Relaxed structures: Sr6PtBi2

One point defect at a time was put into Sr6PtBi2: Sr vacancy (11-fold site); Sr-on-Bi antisite; Pt-on-Bi antisite. The perfect cell has 27 atoms. Its lattice was held, and the atoms relaxed.

A neutral Sr vacancy (11-fold site) in Sr6PtBi2 (P-62m), 27-atom cell, relaxed in r2SCAN:
26
Lattice="8.8888 0 4.8069 -4.4444 7.6979 4.8069 -4.4444 -7.6979 4.8069" pbc="T T T"
Pt 0.289 0 4.517
Pt 8.57 0 4.661
Sr -1.626 -2.77 4.791
Sr 3.481 0 4.773
Sr -1.626 2.77 4.791
Sr -3.171 -5.907 6.832
Sr -3.171 5.907 6.832
Bi -4.412 -2.789 7.144
Sr 6.771 0 7.061
Bi -4.412 2.789 7.144
Bi 0.073 -5.012 7.19
Bi 4.446 -2.516 7.24
Bi 4.446 2.516 7.24
Bi 0.073 5.012 7.19
Sr 0.921 -1.75 7.379
Sr 0.921 1.75 7.379
Sr -2.774 0 8.064
Sr 2.614 -4.542 9.57
Sr 2.614 4.542 9.57
Sr -1.84 -3.425 9.678
Sr 3.77 0 9.656
Sr -1.84 3.425 9.678
Pt 0.012 0 9.775
Sr -2.245 0 11.952
Sr 1.154 -1.855 12.094
Sr 1.154 1.855 12.094

A neutral Sr vacancy (11-fold site) in Sr6PtBi2 (P-62m), 27-atom cell, relaxed in PBEsol:
26
Lattice="8.7953 0 4.7276 -4.3976 7.6169 4.7276 -4.3976 -7.6169 4.7276" pbc="T T T"
Sr -2.109 0 2.306
Pt 0.236 0 4.532
Pt 8.431 0 4.608
Sr -1.612 -2.805 4.715
Sr 3.475 0 4.7
Sr -1.612 2.805 4.715
Sr -3.163 -5.852 6.754
Sr -3.163 5.852 6.754
Bi -4.362 -2.747 7.023
Bi -4.362 2.747 7.023
Bi 0.051 -4.965 7.069
Bi 4.395 -2.508 7.136
Bi 4.395 2.508 7.136
Bi 0.051 4.965 7.069
Sr 0.96 -1.75 7.219
Sr 0.96 1.75 7.219
Sr -2.57 0 7.72
Sr 2.568 -4.551 9.426
Sr 2.568 4.551 9.426
Sr -1.807 -3.341 9.51
Sr 3.648 0 9.504
Sr -1.807 3.341 9.51
Pt 0.057 0 9.589
Sr -2.247 0 11.687
Sr 1.133 -1.829 11.923
Sr 1.133 1.829 11.923

A neutral Sr-on-Bi antisite in Sr6PtBi2 (P-62m), 27-atom cell, relaxed in r2SCAN:
{"group": "R3", "cell": {"a": 15.396, "c": 14.421}, "sites": [["Bi", "3a", 0, 0, 0.191], ["Bi", "3a", 0, 0, 0.8329], ["Bi", "9b", 0.0087, 0.339, 0.4991], ["Pt", "9b", 0.0082, 0.6987, 0.0036], ["Sr", "3a", 0, 0, 0.4311], ["Sr", "9b", 0.0614, 0.5843, 0.166], ["Sr", "9b", 0.0799, 0.8309, 0.1914], ["Sr", "9b", 0.0809, 0.834, 0.8217], ["Sr", "9b", 0.1726, 0.4212, 0.9994], ["Sr", "9b", 0.187, 0.0647, 0.0073], ["Sr", "9b", 0.1894, 0.0501, 0.6598]]}

A neutral Sr-on-Bi antisite in Sr6PtBi2 (P-62m), 27-atom cell, relaxed in PBEsol:
{"group": "R3", "cell": {"a": 15.234, "c": 14.183}, "sites": [["Bi", "3a", 0, 0, 0.4976], ["Bi", "3a", 0, 0, 0.8637], ["Bi", "9b", 0.0076, 0.3377, 0.1653], ["Pt", "9b", 0.0078, 0.6959, 0.6697], ["Sr", "3a", 0, 0, 0.1082], ["Sr", "9b", 0.0625, 0.5845, 0.8329], ["Sr", "9b", 0.0795, 0.8304, 0.8559], ["Sr", "9b", 0.0809, 0.8332, 0.4875], ["Sr", "9b", 0.1763, 0.4244, 0.665], ["Sr", "9b", 0.1876, 0.0641, 0.6728], ["Sr", "9b", 0.193, 0.0536, 0.3279]]}

A neutral Pt-on-Bi antisite in Sr6PtBi2 (P-62m), 27-atom cell, relaxed in r2SCAN:
{"group": "R3", "cell": {"a": 15.396, "c": 14.421}, "sites": [["Bi", "3a", 0, 0, 0.1629], ["Bi", "3a", 0, 0, 0.8373], ["Bi", "9b", 0.0024, 0.3336, 0.8343], ["Pt", "3a", 0, 0, 0.4974], ["Pt", "9b", 0.0021, 0.6599, 0.3334], ["Sr", "9b", 0.0776, 0.5844, 0.8335], ["Sr", "9b", 0.0803, 0.8286, 0.8376], ["Sr", "9b", 0.0813, 0.5829, 0.1625], ["Sr", "9b", 0.1847, 0.0597, 0.6584], ["Sr", "9b", 0.1855, 0.0578, 0.3393], ["Sr", "9b", 0.1954, 0.4621, 0.6685]]}

A neutral Pt-on-Bi antisite in Sr6PtBi2 (P-62m), 27-atom cell, relaxed in PBEsol:
{"group": "R3", "cell": {"a": 15.234, "c": 14.183}, "sites": [["Bi", "3a", 0, 0, 0.5054], ["Bi", "3a", 0, 0, 0.8275], ["Bi", "9b", 0.0024, 0.3338, 0.501], ["Pt", "3a", 0, 0, 0.1631], ["Pt", "9b", 0.0045, 0.662, 0.0001], ["Sr", "9b", 0.0774, 0.5845, 0.4993], ["Sr", "9b", 0.08, 0.8279, 0.5056], ["Sr", "9b", 0.0822, 0.583, 0.829], ["Sr", "9b", 0.1845, 0.0586, 0.006], ["Sr", "9b", 0.1851, 0.0613, 0.3254], ["Sr", "9b", 0.1949, 0.4605, 0.335]]}
